Relaxed structures: Cu2Ga2Se3Te

In Cu2Ga2Se3Te, every Cu atom was replaced by Li or Au. Each began in the structure of Cu2Ga2Se3Te, and the atoms and the lattice relaxed within its symmetry.

Cu2Ga2Se3Te (C2), relaxed in rev-vdW-DF2 (CP2K):
{"group": "C2", "cell": {"a": 12.83, "b": 5.793, "c": 5.786, "beta": 116.34}, "sites": [["Cu", "4c", 0.132, 0.9995, 0.8652], ["Ga", "4c", 0.1283, 0.5225, 0.3862], ["Se", "2b", 0, 0.7715, 0.5], ["Se", "4c", 0.2499, 0.7654, 0.2442], ["Te", "2a", 0, 0.2467, 0]]}

Au2Ga2Se3Te (C2), unstable to distortion according to a learned potential, relaxed in HSE06 (our DFT code):
{"group": "C2", "cell": {"a": 12.756, "b": 6.023, "c": 6.127, "beta": 117.56}, "sites": [["Au", "4c", 0.1085, 0.0379, 0.7658], ["Ga", "4c", 0.1341, 0.502, 0.3797], ["Se", "2b", 0, 0.7043, 0.5], ["Se", "4c", 0.2366, 0.7794, 0.2646], ["Te", "2a", 0, 0.25, 0]]}

Au2Ga2Se3Te (C2), unstable to distortion according to a learned potential, relaxed in PBEsol (our DFT code):
{"group": "C2", "cell": {"a": 12.622, "b": 5.992, "c": 6.009, "beta": 117.98}, "sites": [["Au", "4c", 0.1115, 0.0366, 0.7574], ["Ga", "4c", 0.1354, 0.5017, 0.3753], ["Se", "2b", 0, 0.7025, 0.5], ["Se", "4c", 0.2323, 0.7881, 0.2491], ["Te", "2a", 0, 0.2375, 0]]}

Au2Ga2Se3Te (C2), unstable to distortion according to a learned potential, relaxed in r2SCAN (our DFT code):
{"group": "C2", "cell": {"a": 12.703, "b": 6.035, "c": 6.106, "beta": 117.8}, "sites": [["Au", "4c", 0.1087, 0.0397, 0.7562], ["Ga", "4c", 0.1344, 0.501, 0.3779], ["Se", "2b", 0, 0.7015, 0.5], ["Se", "4c", 0.2344, 0.7824, 0.2609], ["Te", "2a", 0, 0.245, 0]]}

Au2Ga2Se3Te (C2), unstable to distortion according to a learned potential, relaxed in rev-vdW-DF2 (CP2K):
{"group": "C2", "cell": {"a": 12.769, "b": 6.11, "c": 6.123, "beta": 118.35}, "sites": [["Au", "4c", 0.1137, 0.0357, 0.7471], ["Ga", "4c", 0.1352, 0.5008, 0.3703], ["Se", "2b", 0, 0.6991, 0.5], ["Se", "4c", 0.2301, 0.7936, 0.2476], ["Te", "2a", 0, 0.2337, 0]]}
